In3AsS3 (Cm)

The starting structure is a calculated one, made by putting other elements into a structure from the Materials Project or the Crystallography Open Database and relaxing it with the learned potential PET-OMat.

How was it computed?
HSE06: hybrid DFT (our DFT code), gave the structure
r2SCAN: meta-GGA DFT (our DFT code), relaxed for itself
PET-OMat-S: machine-learned potential, relaxed for itself

Computing times, on virtual CPUs of a shared AMD EPYC server
Method | k-points | One run
HSE06 (our DFT code) | 7×7×4 | 97 s on 4 CPUs
HSE06 (VASP) | 4×4×2 | not given
r2SCAN (our DFT code) | 7×7×4 | 2.8 min on 1 CPU
rMS-RPBEl (VASP) | 7×7×4 | not given
r2SCAN+rVV10 (our DFT code) | 7×7×4 | 67 s on 1 CPU
HSE03 (our DFT code) | 4×4×2 | 94 s on 1 CPU
PET-OMat-S | n/a | under 1 s on 1 CPU
One run is the wall time to compute the 7-atom cell from scratch, at fixed geometry with those k-points, plus any analysis of its bands, orbitals and charges, which differs between methods. Semilocal runs correct the energies, forces and stresses of HSE06 (VASP) and HSE03 (our DFT code) for a coarse k-mesh, and a single run's time leaves them out.

The formation energy's elemental references include the S8 molecule.

Where are the atoms?
Monoclinic, Cm (No. 8), with a = 13.821 Å, b = 4.084 Å, c = 7.166 Å, β = 100.1°
S 2a (0.8221, 0, 0.929), 2a (0.3267, 0, 0.443), 2a (0.0684, 0, 0.695)
As 2a (0.5820, 0, 0.192)
In 2a (0.9983, 0, 0.000), 2a (0.7753, 0, 0.235), 2a (0.5099, 0, 0.504)

What does the calculation predict?
Property | HSE06 | r2SCAN | PET-OMat-S
Band gap (eV) | 1.15 | 0.70 | n/a
Formation energy (eV/atom) | −0.552 | −0.619 | −0.437
Volume per atom (Å³) | 28.45 | 28.13 | 29.35
Bulk modulus (GPa) | n/a | n/a | 26
Harmonic-mean electron mass (m_e) | n/a | 0.139 | n/a

In HSE06 the gap is indirect; the valence edge is mainly S p and As p. LDA in the program GPAW disagrees on the band gap, giving 0.04 eV. PBEsol in our DFT code disagrees on the band gap, giving 0.27 eV.

What is known of its stability?
At 0 K, PBEsol in our DFT code finds no imaginary vibration at the zone centre.